Relaxed structures: Si3N4

In Si3N4, one N atom in 16 (site 2 of 2) was replaced by C or O. All runs used one cell of 28 atoms, in which the atoms and the lattice relaxed.

C substituting for N (site 2 of 2) in Si3N4 (P63/m), 1 in 16, spin-polarized, relaxed in PBEsol (Quantum ESPRESSO):
{"group": "P-6", "cell": {"a": 7.69, "c": 5.811}, "sites": [["C", "1e", "2/3", "1/3", 0], ["N", "1f", "2/3", "1/3", 0.5], ["N", "2h", "1/3", "2/3", 0.25], ["N", "3j", 0.0354, 0.708, 0], ["N", "3k", 0.0298, 0.6955, 0.5], ["N", "6l", 0.3256, 0.029, 0.2527], ["Si", "3j", 0.3959, 0.171, 0], ["Si", "3k", 0.4051, 0.1751, 0.5], ["Si", "6l", 0.1757, 0.7684, 0.2508]]}

O substituting for N (site 2 of 2) in Si3N4 (P63/m), 1 in 16, relaxed in PBEsol (Quantum ESPRESSO):
{"group": "P-6", "cell": {"a": 7.58, "c": 5.935}, "sites": [["N", "1f", "2/3", "1/3", 0.5], ["N", "2h", "1/3", "2/3", 0.2487], ["N", "3j", 0.0303, 0.699, 0], ["N", "3k", 0.0334, 0.7045, 0.5], ["N", "6l", 0.3333, 0.0326, 0.2497], ["O", "1e", "2/3", "1/3", 0], ["Si", "3j", 0.3945, 0.1663, 0], ["Si", "3k", 0.4043, 0.1747, 0.5], ["Si", "6l", 0.1738, 0.768, 0.2501]]}
